TaAuCuZn (F-43m)

This crystal was built from HfAuCuZn (F-43m) by replacing Hf by Ta.

How was it computed?
r2SCAN: meta-GGA DFT (our DFT code), gave the structure
HSE06: hybrid DFT (our DFT code), relaxed for itself

Computing times, on virtual CPUs of a shared AMD EPYC server
Method | k-points | One run
r2SCAN (our DFT code) | 10×10×10 | 34 s on 1 CPU
r2SCAN (VASP) | 10×10×10 | not given
rMS-RPBEl (VASP) | 10×10×10 | not given
r2SCAN+SOC (our DFT code) | 10×10×10 | 3.2 min on 1 CPU
HSE06 (our DFT code) | 8×8×8 | 38 s on 4 CPUs
HSEsol (our DFT code) | 8×8×8 | 44 s on 4 CPUs
One run is the wall time to compute the 4-atom cell from scratch, at fixed geometry with those k-points, plus any analysis of its bands, orbitals and charges, which differs between methods.

The plasma energy is the unscreened one, from the bands' slopes on the Fermi surface, which was sampled on a fine grid of its own, and not on the k-mesh. It is not the plasmon's energy, which is shifted by transitions between bands. Among metals that have been measured, Drude fits to optical data mostly come within 10% of such values for simple and noble metals. They are up to about 40% lower for transition metals and their compounds, and lower still for strongly correlated ones. Spin-orbit coupling can matter with Au and Ta: in tests on metals with 5d elements, it lowered the plasma energy by 5% typically and 17% at most. The product ρλ of resistivity and mean free path follows from the Fermi surface alone, which was sampled on a fine grid of its own, and not on the k-mesh. It assumes one mean free path λ for all electrons, and gives neither ρ nor λ by itself. The smaller it is, the less resistivity a thin film's or wire's surfaces add. As a guide to real films it is rough: among metals that have been measured, fits to resistivity against thickness match it for some, and are larger for most, at times tenfold. Spin-orbit coupling can matter with Au and Ta: in tests on W and Pt, it raised ρλ by 10 to 25%. HSE06 tends to make a metal's bands too wide and its moments too large, so a GGA is often nearer to measurement.

Where are the atoms?
Cubic, F-43m (No. 216), with a = 6.252 Å
Cu 4c (1/4, 1/4, 1/4)
Zn 4b (0, 0, 1/2)
Ta 4a (0, 0, 0)
Au 4d (1/4, 1/4, 3/4)

What is known of its stability?
At 0 K, PBEsol in our DFT code finds an imaginary vibration in a supercell of 256 atoms, which may only come from too few k-points, though HSE06 finds no imaginary vibration at the zone centre. In r2SCAN it is unstable against its elements.

What does the calculation predict?
Property | r2SCAN | HSE06
Formation energy (eV/atom) | 0.063 | 0.059
Volume per atom (Å³) | 15.27 | 15.43
Drude plasma energy (mean over directions), in eV | 4.70 | n/a
Resistivity times mean free path, ρλ (mean over directions), in 10⁻¹⁶ Ω m² | 12.8 | n/a

It has no band gap in r2SCAN. It has none in HSE06 or HSEsol either.